Relaxed structures: InTe

In a sheet of InTe, a fraction x of the Te atoms was replaced by S. Every composition used one cell of 12 atoms with 6 of these sites, and the atoms and the in-plane lattice relaxed.

A sheet of In6Te5S, relaxed in PBEsol (GPAW):
12
Lattice="6.2885 3.6306 0 -6.2885 3.6306 0 0 0 18.5083" pbc="T T F"
Te 0 2.42 6.409
Te -4.192 2.42 6.514
Te 4.192 2.42 6.514
In -2.059 1.231 7.91
In 2.059 1.231 7.91
In 0 4.798 7.91
In -1.988 1.272 10.671
In 1.988 1.272 10.671
In 0 4.716 10.671
S 0 2.42 11.764
Te -4.192 2.42 12.053
Te 4.192 2.42 12.053
